Relaxed structures: La5PSb4

One point defect at a time was put into La5PSb4: Sb vacancy (site 2 of 2); Sb interstitial. The perfect cell has 30 atoms. Its lattice was held, and the atoms relaxed.

A neutral Sb vacancy (site 2 of 2) in La5PSb4 (I4/mmm), 30-atom cell, relaxed in r2SCAN:
29
Lattice="4.5827 4.5827 0 4.5827 -9.1654 0 2.2913 2.2913 -16.1418" pbc="T T T"
La 4.587 -0.005 -13.114
La 9.161 0.005 -13.114
La 4.583 4.583 -13.11
Sb 6.875 -2.293 -12.95
Sb 2.291 2.291 -12.953
Sb 6.873 2.293 -12.95
La 2.291 2.291 -9.786
Sb 4.599 -4.599 -9.707
La 6.874 -2.292 -9.709
Sb 4.566 0.016 -9.707
La 6.874 2.292 -9.709
Sb 4.583 4.583 -9.688
La 4.549 -4.549 -6.454
La 4.617 -0.034 -6.454
La 4.583 4.583 -6.459
Sb 6.884 -2.301 -6.398
Sb 6.864 2.301 -6.398
Sb 4.603 -4.603 -3.223
Sb 4.563 0.02 -3.223
Sb 4.583 4.583 -3.239
La 2.29 -2.29 -3.027
La 6.875 -2.292 -3.027
La 2.291 2.291 -2.898
La 4.561 -4.561 0
P 2.295 -2.295 -0.008
P 6.87 -2.287 -0.008
La 0 0 0
La 4.604 -0.022 0
P 2.291 2.291 0.001

A neutral Sb vacancy (site 2 of 2) in La5PSb4 (I4/mmm), 30-atom cell, relaxed in PBEsol:
29
Lattice="4.5056 4.5056 0 4.5056 -9.0112 0 2.2528 2.2528 -15.8772" pbc="T T T"
La 2.253 2.253 -15.875
P 4.506 4.506 -15.875
La 4.509 -0.004 -12.895
La 9.007 0.004 -12.895
La 4.506 4.506 -12.889
Sb 6.759 -2.254 -12.724
Sb 2.253 2.253 -12.723
Sb 6.758 2.254 -12.724
Sb 4.521 -4.521 -9.557
Sb 4.491 0.015 -9.557
La 2.253 2.253 -9.612
La 6.759 -2.253 -9.542
La 6.758 2.253 -9.542
Sb 4.506 4.506 -9.54
La 4.48 -4.48 -6.357
La 4.531 -0.026 -6.357
La 4.506 4.506 -6.361
Sb 6.761 -2.256 -6.288
Sb 6.755 2.256 -6.288
Sb 4.524 -4.524 -3.183
Sb 4.487 0.019 -3.183
Sb 4.506 4.506 -3.198
La 2.252 -2.252 -2.981
La 6.759 -2.254 -2.981
La 2.253 2.253 -2.86
La 4.488 -4.488 0.001
P 2.255 -2.255 -0.007
P 6.756 -2.25 -0.007
La 4.523 -0.018 0.001

A neutral Sb interstitial in La5PSb4 (I4/mmm), 30-atom cell, relaxed in r2SCAN:
{"group": "F222", "cell": {"a": 6.481, "b": 19.443, "c": 32.284}, "sites": [["La", "4c", 0.25, 0.25, 0.25], ["La", "8h", 0.25, 0.25, 0.0504], ["La", "8h", 0.25, 0.25, 0.6569], ["La", "8i", 0.25, 0.0841, 0.75], ["La", "16k", 0.2251, 0.0891, 0.9447], ["La", "16k", 0.2467, 0.0835, 0.3417], ["P", "4d", 0.25, 0.25, 0.75], ["P", "8i", 0.25, 0.0839, 0.25], ["Sb", "4b", 0, 0, 0.5], ["Sb", "8h", 0.25, 0.25, 0.1513], ["Sb", "8h", 0.25, 0.25, 0.552], ["Sb", "16k", 0.2464, 0.0874, 0.4432], ["Sb", "16k", 0.247, 0.0834, 0.847]]}

A neutral Sb interstitial in La5PSb4 (I4/mmm), 30-atom cell, relaxed in PBEsol:
{"group": "F222", "cell": {"a": 6.372, "b": 19.116, "c": 31.754}, "sites": [["La", "4c", 0.25, 0.25, 0.25], ["La", "8h", 0.25, 0.25, 0.0499], ["La", "8h", 0.25, 0.25, 0.6568], ["La", "8i", 0.25, 0.0841, 0.75], ["La", "16k", 0.2223, 0.089, 0.945], ["La", "16k", 0.2457, 0.0834, 0.3417], ["P", "4d", 0.25, 0.25, 0.75], ["P", "8i", 0.25, 0.0838, 0.25], ["Sb", "4b", 0, 0, 0.5], ["Sb", "8h", 0.25, 0.25, 0.1506], ["Sb", "8h", 0.25, 0.25, 0.5523], ["Sb", "16k", 0.242, 0.0874, 0.4429], ["Sb", "16k", 0.2458, 0.0834, 0.8475]]}
